Relaxed structures: NbWMoS6

Biaxial strain was applied to NbWMoS6 in the (010) plane. Positive strain is tensile. Indices refer to the conventional cell of the ordered crystal (Cm). The atoms and the rest of the lattice relaxed, so that the only stress is the imposed one.

NbWMoS6 (Cm), relaxed in r2SCAN+D3(BJ) (VASP):
{"group": "Cm", "cell": {"a": 12.186, "b": 3.232, "c": 9.59, "beta": 119.9}, "sites": [["Mo", "2a", 0.1684, 0.5, 0.3372], ["Nb", "2a", 0.4982, 0.5, 0.9975], ["S", "2a", 0.0004, 0, 0.2553], ["S", "2a", 0.0563, 0.5, 0.8543], ["S", "2a", 0.1652, 0.5, 0.5854], ["S", "2a", 0.2258, 0, 0.1976], ["S", "2a", 0.3265, 0, 0.9129], ["S", "2a", 0.391, 0.5, 0.5283], ["W", "2a", 0.3323, 0, 0.6655]]}

NbWMoS6 (Cm), -3% biaxial strain in the (010) plane, relaxed in r2SCAN+D3(BJ) (VASP):
{"group": "Cm", "cell": {"a": 11.825, "b": 3.265, "c": 9.306, "beta": 119.92}, "sites": [["Mo", "2a", 0.1677, 0.5, 0.3357], ["Nb", "2a", 0.4978, 0.5, 0.997], ["S", "2a", 0.0606, 0.5, 0.8546], ["S", "2a", 0.1613, 0.5, 0.5862], ["S", "2a", 0.2303, 0, 0.1972], ["S", "2a", 0.3233, 0, 0.915], ["S", "2a", 0.395, 0.5, 0.5278], ["S", "2a", 0.4966, 0.5, 0.2566], ["W", "2a", 0.3313, 0, 0.6639]]}

NbWMoS6 (Cm), -3% biaxial strain in the (010) plane, relaxed in PBE+D3(BJ) (VASP):
{"group": "Cm", "cell": {"a": 11.539, "b": 3.242, "c": 9.182, "beta": 119.37}, "sites": [["Mo", "2a", 0.1673, 0.5, 0.335], ["Nb", "2a", 0.498, 0.5, 0.9975], ["S", "2a", 0.0651, 0.5, 0.8547], ["S", "2a", 0.157, 0.5, 0.5865], ["S", "2a", 0.2344, 0, 0.1964], ["S", "2a", 0.3196, 0, 0.9163], ["S", "2a", 0.399, 0.5, 0.5268], ["S", "2a", 0.4924, 0.5, 0.2569], ["W", "2a", 0.3313, 0, 0.6639]]}

NbWMoS6 (Cm), -1.5% biaxial strain in the (010) plane, relaxed in r2SCAN+D3(BJ) (VASP):
{"group": "Cm", "cell": {"a": 12.008, "b": 3.247, "c": 9.45, "beta": 119.92}, "sites": [["Mo", "2a", 0.1681, 0.5, 0.3365], ["Nb", "2a", 0.498, 0.5, 0.9973], ["S", "2a", 0.0584, 0.5, 0.8544], ["S", "2a", 0.1632, 0.5, 0.5858], ["S", "2a", 0.228, 0, 0.1974], ["S", "2a", 0.3249, 0, 0.9139], ["S", "2a", 0.393, 0.5, 0.528], ["S", "2a", 0.4985, 0.5, 0.2559], ["W", "2a", 0.3318, 0, 0.6648]]}

NbWMoS6 (Cm), -1.5% biaxial strain in the (010) plane, relaxed in PBE+D3(BJ) (VASP):
{"group": "Cm", "cell": {"a": 11.717, "b": 3.224, "c": 9.324, "beta": 119.37}, "sites": [["Mo", "2a", 0.1678, 0.5, 0.336], ["Nb", "2a", 0.4982, 0.5, 0.9979], ["S", "2a", 0.0629, 0.5, 0.8544], ["S", "2a", 0.1589, 0.5, 0.586], ["S", "2a", 0.2321, 0, 0.1966], ["S", "2a", 0.3211, 0, 0.9151], ["S", "2a", 0.397, 0.5, 0.527], ["S", "2a", 0.4943, 0.5, 0.2563], ["W", "2a", 0.3318, 0, 0.6647]]}

NbWMoS6 (Cm), +1.5% biaxial strain in the (010) plane, relaxed in r2SCAN+D3(BJ) (VASP):
{"group": "Cm", "cell": {"a": 12.373, "b": 3.219, "c": 9.738, "beta": 119.92}, "sites": [["Mo", "2a", 0.1687, 0.5, 0.3378], ["Nb", "2a", 0.4983, 0.5, 0.9977], ["S", "2a", 0.0023, 0, 0.2545], ["S", "2a", 0.0541, 0.5, 0.8543], ["S", "2a", 0.1672, 0.5, 0.5849], ["S", "2a", 0.2235, 0, 0.198], ["S", "2a", 0.3282, 0, 0.9118], ["S", "2a", 0.389, 0.5, 0.5288], ["W", "2a", 0.3326, 0, 0.6662]]}

NbWMoS6 (Cm), +1.5% biaxial strain in the (010) plane, relaxed in PBE+D3(BJ) (VASP):
{"group": "Cm", "cell": {"a": 12.074, "b": 3.196, "c": 9.607, "beta": 119.37}, "sites": [["Mo", "2a", 0.3315, 0, 0.6626], ["Nb", "2a", 0.0015, 0, 0.0017], ["S", "2a", 0.0018, 0, 0.7451], ["S", "2a", 0.1071, 0, 0.4723], ["S", "2a", 0.1757, 0.5, 0.0871], ["S", "2a", 0.2725, 0.5, 0.8028], ["S", "2a", 0.3371, 0, 0.4148], ["S", "2a", 0.4415, 0, 0.1458], ["W", "2a", 0.1674, 0.5, 0.3338]]}

NbWMoS6 (Cm), +3% biaxial strain in the (010) plane, relaxed in r2SCAN+D3(BJ) (VASP):
{"group": "Cm", "cell": {"a": 12.556, "b": 3.208, "c": 9.882, "beta": 119.92}, "sites": [["Mo", "2a", 0.1689, 0.5, 0.3382], ["Nb", "2a", 0.4984, 0.5, 0.9978], ["S", "2a", 0.0043, 0, 0.2538], ["S", "2a", 0.0519, 0.5, 0.8543], ["S", "2a", 0.1692, 0.5, 0.5845], ["S", "2a", 0.2214, 0, 0.1984], ["S", "2a", 0.33, 0, 0.9109], ["S", "2a", 0.3871, 0.5, 0.5293], ["W", "2a", 0.333, 0, 0.6668]]}

NbWMoS6 (Cm), +3% biaxial strain in the (010) plane, relaxed in PBE+D3(BJ) (VASP):
{"group": "Cm", "cell": {"a": 12.253, "b": 3.186, "c": 9.749, "beta": 119.37}, "sites": [["Mo", "2a", 0.1687, 0.5, 0.338], ["Nb", "2a", 0.4987, 0.5, 0.9984], ["S", "2a", 0.0002, 0, 0.2543], ["S", "2a", 0.0562, 0.5, 0.8542], ["S", "2a", 0.165, 0.5, 0.5847], ["S", "2a", 0.2252, 0, 0.1976], ["S", "2a", 0.3261, 0, 0.9119], ["S", "2a", 0.3909, 0.5, 0.5282], ["W", "2a", 0.333, 0, 0.6668]]}

NbWMoS6 (Cm), +3% biaxial strain in the (010) plane, other dimensions held, relaxed in r2SCAN+D3(BJ) (VASP):
{"group": "Cm", "cell": {"a": 12.556, "b": 3.232, "c": 9.882, "beta": 119.92}, "sites": [["Mo", "2a", 0.1688, 0.5, 0.3381], ["Nb", "2a", 0.4983, 0.5, 0.9977], ["S", "2a", 0.0046, 0, 0.2539], ["S", "2a", 0.0516, 0.5, 0.8544], ["S", "2a", 0.1695, 0.5, 0.5845], ["S", "2a", 0.2213, 0, 0.1986], ["S", "2a", 0.3303, 0, 0.9108], ["S", "2a", 0.3868, 0.5, 0.5295], ["W", "2a", 0.3328, 0, 0.6666]]}

NbWMoS6 (Cm), +3% biaxial strain in the (010) plane, other dimensions held, relaxed in PBE+D3(BJ) (VASP):
{"group": "Cm", "cell": {"a": 12.253, "b": 3.209, "c": 9.749, "beta": 119.37}, "sites": [["Mo", "2a", 0.3314, 0, 0.6622], ["Nb", "2a", 0.0014, 0, 0.0018], ["S", "2a", 0.1094, 0, 0.4717], ["S", "2a", 0.1735, 0.5, 0.0881], ["S", "2a", 0.2749, 0.5, 0.8022], ["S", "2a", 0.3347, 0, 0.4153], ["S", "2a", 0.4441, 0, 0.1458], ["S", "2a", 0.4994, 0.5, 0.7457], ["W", "2a", 0.1672, 0.5, 0.3334]]}
